Ca2PbI6 (C2/m)

Ca2PbI6 was built from Ca2PbBr6 (C2/m) by replacing Br by I.

Method
r2SCAN+rVV10: meta-GGA DFT (our DFT code), gave the structure
HSE06: hybrid DFT (VASP), at the r2SCAN+rVV10 geometry
rVV10: plane-wave DFT (our DFT code), relaxed for itself

Computing times, on virtual CPUs of a shared AMD EPYC server
Method | k-points | One run
r2SCAN+rVV10 (our DFT code) | 6×3×6 | 65 s on 2 CPUs
r2SCAN+rVV10 (VASP) | 6×3×6 | not given
rVV10 (our DFT code) | 6×3×6 | 75 s on 1 CPU
MS1 (VASP) | 6×3×6 | not given
revTPSS (VASP) | 6×3×6 | not given
HSE06 (VASP) | 3×2×3 | not given
DD-r2SCANH (VASP) | 3×2×3 | not given
HSE06+BSE (VASP) | 5×3×5 | not given
One run is the wall time to compute the 9-atom cell from scratch, at fixed geometry with those k-points, plus any analysis of its bands, orbitals and charges, which differs between methods. One run of DD-r2SCANH (VASP) leaves out the run for its permittivity. The time of a method with +BSE in its name includes its semilocal bands and screening, but not the run whose gap it borrows.

Spin-orbit coupling is left out of the properties listed below, though the crystal holds I and Pb. The formation energy's elemental references include the I2 molecule.

Structure
Monoclinic, C2/m (No. 12), with a = 19.151 Å, b = 4.497 Å, c = 8.766 Å, β = 100.4°
Ca 4i (0.3328, 0, 0.665)
I 4i (0.1710, 0, 0.087), 4i (0.1665, 0, 0.585), 4i (0.5010, 0, 0.264)
Pb 2a (0, 0, 0)

Properties
Property | Method and value
Band gap (eV) | r2SCAN+rVV10 gives 3.34, HSE06 gives 3.72, rVV10 gives 2.81
Formation energy (eV/atom) | r2SCAN+rVV10 gives −1.749, rVV10 gives −1.658
Volume per atom (Å³) | r2SCAN+rVV10 gives 41.25, rVV10 gives 41.33
Bulk modulus (GPa) | rVV10 gives 16
Harmonic-mean electron mass (m_e) | r2SCAN+rVV10 gives 0.613, rVV10 gives 0.599
Harmonic-mean hole mass (m_e) | r2SCAN+rVV10 gives 1.02

In r2SCAN+rVV10 the gap is indirect; the valence edge is mainly I p; the conduction edge is mainly Pb p. Local-orbital vdW-DF2 in the program SIESTA disagrees on the volume per atom, giving 45.52 Å³. LDA in the program VASP disagrees on the volume per atom, giving 38.27 Å³. Excitons were added by the Bethe-Salpeter equation (HSE06+BSE, in VASP), on PBEsol bands moved rigidly to the gap of HSE06. In tests, such excitons' binding energies lay up to 35% above those of published calculations. The ions are held still. In a polar crystal their screening weakens the real binding, at times severalfold if it is well under 1 eV. The equation's k-mesh and limited bands can put its refractive index 5% off, or 10% near the absorption edge. HSE06's gap is often 1 to 3 eV too narrow in a wide-gap crystal, and about 1 eV in a thin film, which puts the excitons too low by as much, and an index up to 15% too high. In HSE06+BSE, the lowest direct exciton's binding energy is 0.46 eV, the lowest bright exciton's energy is 3.38 eV and the mean refractive index at 589 nm is 2.44. The binding energy counts from the smallest direct gap, and that exciton is bright.

Stability
At 0 K, r2SCAN+rVV10 finds no imaginary vibration at the zone centre.